Relaxed structures: Ge2Ga2Te5

Biaxial strain was applied to Ge2Ga2Te5 in the (0001) plane. Positive strain is tensile. Indices refer to the conventional cell of the ordered crystal (P-3m1). The atoms and the rest of the lattice relaxed, so that the only stress is the imposed one.

Ge2Ga2Te5 (P-3m1), +1% biaxial strain in the (0001) plane, relaxed in r2SCAN+rVV10 (VASP):
{"group": "P-3m1", "cell": {"a": 4.129, "c": 16.612}, "sites": [["Ga", "2c", 0, 0, 0.321], ["Ge", "2d", "1/3", "2/3", 0.8947], ["Te", "1a", 0, 0, 0], ["Te", "2d", "1/3", "2/3", 0.2036], ["Te", "2d", "1/3", "2/3", 0.5991]]}

Ge2Ga2Te5 (P-3m1), +2% biaxial strain in the (0001) plane, relaxed in r2SCAN+rVV10 (VASP):
{"group": "P-3m1", "cell": {"a": 4.17, "c": 16.428}, "sites": [["Ga", "2c", 0, 0, 0.3221], ["Ge", "2d", "1/3", "2/3", 0.8946], ["Te", "1a", 0, 0, 0], ["Te", "2d", "1/3", "2/3", 0.2039], ["Te", "2d", "1/3", "2/3", 0.5982]]}

Ge2Ga2Te5 (P-3m1), +3% biaxial strain in the (0001) plane, relaxed in r2SCAN+rVV10 (VASP):
{"group": "P-3m1", "cell": {"a": 4.211, "c": 16.237}, "sites": [["Ga", "2c", 0, 0, 0.3233], ["Ge", "2d", "1/3", "2/3", 0.8944], ["Te", "1a", 0, 0, 0], ["Te", "2d", "1/3", "2/3", 0.2043], ["Te", "2d", "1/3", "2/3", 0.5971]]}

Ge2Ga2Te5 (P-3m1), +3% biaxial strain in the (0001) plane, other dimensions held, relaxed in r2SCAN+rVV10 (VASP):
{"group": "P-3m1", "cell": {"a": 4.211, "c": 16.752}, "sites": [["Ga", "2c", 0, 0, 0.3177], ["Ge", "2d", "1/3", "2/3", 0.8962], ["Te", "1a", 0, 0, 0], ["Te", "2d", "1/3", "2/3", 0.2002], ["Te", "2d", "1/3", "2/3", 0.6048]]}
